Magnetic moments of V2Mn5SbO12 (C2/m)

The starting structure is that of BiMn7O12 (C2/m), with the Mn on one of its sites replaced by V, and Bi replaced by Sb.

VASP relaxed the atoms and the lattice in PBE+U, with PBE PAW potentials (O, V_pv, Mn_pv, Sb), a 520 eV cutoff, Gaussian smearing of 0.05 eV, U = 3.25 eV on V d, U = 3.9 eV on Mn d and 4×4×4 k-points along the computed cell's own vectors. r2SCAN was run once at that geometry, with no U, from the same starting spins. The spins are collinear and spin–orbit coupling is left out, so no moment has an orbital part. An atom's moment is the part within a sphere round it, so the atoms' moments needn't add up to the cell's. In a test, such moments on V to Ni lay typically 0.2 to 0.4 μB from measured ordered moments. In a test, a search of spin orders like the one below ended with antiparallel spins for three in four known antiferromagnets, and with parallel ones for seven in eight ferromagnets.

Computing times, on virtual CPUs of a shared server
Method | k-points | Work | Runs | Total CPU time
PBE+U (VASP) | 4×4×4 | 1 cell of 20 atoms, relaxed | 14 | 8.5 h
r2SCAN (VASP) | 4×4×4 | 1 cell of 20 atoms, fixed geometry | 1 | 49 min
A total includes any relaxation, mostly from another method's geometry, and further runs for band edges, spin states, other properties or references, whose cells and meshes can differ.

A machine-learned potential finds that the relaxed structure, once disturbed, distorts and gains about 49 meV per atom or more. In a metal, r2SCAN tends to overstate moments. The PBE+U formation energy is against the pure elements, each relaxed by the same method but with no U on V or Mn. It includes the fitted corrections of Wang et al. (2021) that the Materials Project uses: −0.687 eV for each O, −1.700 eV for each V and −1.668 eV for each Mn. In a test on known compounds, such values lay typically 0.05 eV per atom from measured enthalpies, and over 0.18 in one case of ten. It doesn't show whether the crystal is stable against other compounds.

The crystal is monoclinic, C2/m (No. 12), with a = 10.754 Å, b = 7.597 Å, c = 7.428 Å, β = 133.7°. These and the sites are of the conventional cell, and the computed one has 20 atoms.

Element | Site | Position | Spin moment in PBE+U (μB) | Spin moment in r2SCAN (μB)
O | 8j | 0.0096, 0.1725, 0.3185 | −0.01 | 0.03
O | 4i | 0.3187, 0, 0.1317 | −0.09 | −0.01
O | 4i | 0.3130, 0, 0.4932 | −0.04 | −0.01
O | 8j | 0.1742, 0.2881, 0.1869 | −0.04 | −0.02
V | 4f | 1/4, 1/4, 1/2 | 1.24 | 1.29
Mn | 2d | 0, 1/2, 1/2 | 4.06 | 3.96
Mn | 2c | 0, 0, 1/2 | 3.96 | 3.85
Mn | 2b | 0, 1/2, 0 | 4.55 | 4.40
Mn | 4e | 1/4, 1/4, 0 | 4.24 | 4.05
Sb | 2a | 0, 0, 0 | 0.04 | 0.04

Property | Method and value
Net spin moment of the 20-atom cell | PBE+U gives 24.00 μB, r2SCAN gives 23.99 μB
Formation energy | PBE+U gives −2.048 eV/atom
Volume | PBE+U gives 10.98 Å³ per atom

In PBE+U the state given has parallel spins, and no gap or one of under 0.1 eV. Its spins started with sizes of 3 μB on V and 5 μB on Mn. The crystal was first relaxed from a start with parallel spins, and two other patterns of signs were then tried at that geometry. The first state is the one given. The nearest other had antiparallel spins that don't cancel, with a net moment of 2.00 μB for this cell, and lay 44 meV per atom of Mn or V above it. An order that wasn't tried may lie lower. The relaxation kept the symmetry of the atoms and their starting spins. Any distortions of under 0.02 Å were then averaged out.